Relaxed structures: InBr

In InBr, a fraction x of the Br atoms was replaced by Cl. Every composition used one cell of 8 atoms with 4 of these sites, and the atoms and the lattice relaxed.

InBr (Cmcm), relaxed in r2SCAN:
{"group": "Cmcm", "cell": {"a": 4.578, "b": 12.423, "c": 4.576}, "sites": [["Br", "4c", 0, 0.1523, 0.25], ["In", "4c", 0, 0.3926, 0.25]]}

In4Br3Cl (Cm), relaxed in PBE:
{"group": "Cm", "cell": {"a": 9.233, "b": 9.289, "c": 6.732, "beta": 110.89}, "sites": [["Br", "2a", 0.4431, 0, 0.3007], ["Br", "4b", 0.3027, 0.2536, 0.7024], ["Cl", "2a", 0.4685, 0.5, 0.3068], ["In", "2a", 0.0749, 0, 0.7614], ["In", "2a", 0.079, 0.5, 0.7863], ["In", "4b", 0.1645, 0.2398, 0.2199]]}

In2BrCl (Pm), relaxed in r2SCAN:
{"group": "Pm", "cell": {"a": 4.475, "b": 4.515, "c": 6.554, "beta": 109.95}, "sites": [["Br", "1a", 0.8469, 0, 0.6941], ["Cl", "1b", 0.1589, 0.5, 0.3183], ["In", "1a", 0.6069, 0, 0.2125], ["In", "1b", 0.3873, 0.5, 0.7752]]}

In2BrCl (Pm), relaxed in PBE:
{"group": "Pm", "cell": {"a": 4.557, "b": 4.595, "c": 6.675, "beta": 109.95}, "sites": [["Br", "1a", 0.8512, 0, 0.7026], ["Cl", "1b", 0.1552, 0.5, 0.3106], ["In", "1a", 0.6104, 0, 0.2201], ["In", "1b", 0.3832, 0.5, 0.7667]]}

In4BrCl3 (Cm), relaxed in PBE:
{"group": "Cm", "cell": {"a": 9.005, "b": 9.104, "c": 6.681, "beta": 110.22}, "sites": [["Br", "2a", 0.05, 0.5, 0.6967], ["Cl", "2a", 0.045, 0, 0.6932], ["Cl", "4b", 0.2028, 0.2525, 0.3111], ["In", "2a", 0.4228, 0, 0.2128], ["In", "2a", 0.4309, 0.5, 0.2379], ["In", "4b", 0.3228, 0.2551, 0.7685]]}

InCl (P21/m), relaxed in r2SCAN (doubtful):
{"group": "P2_1/m", "cell": {"a": 4.298, "b": 4.441, "c": 6.548, "beta": 109.14}, "sites": [["Cl", "2e", 0.1613, 0.75, 0.3225], ["In", "2e", 0.3884, 0.75, 0.7776]]}

InCl (P21/m), relaxed in PBE:
{"group": "P2_1/m", "cell": {"a": 4.443, "b": 4.48, "c": 6.68, "beta": 109.39}, "sites": [["Cl", "2e", 0.1567, 0.75, 0.3134], ["In", "2e", 0.3839, 0.75, 0.7688]]}
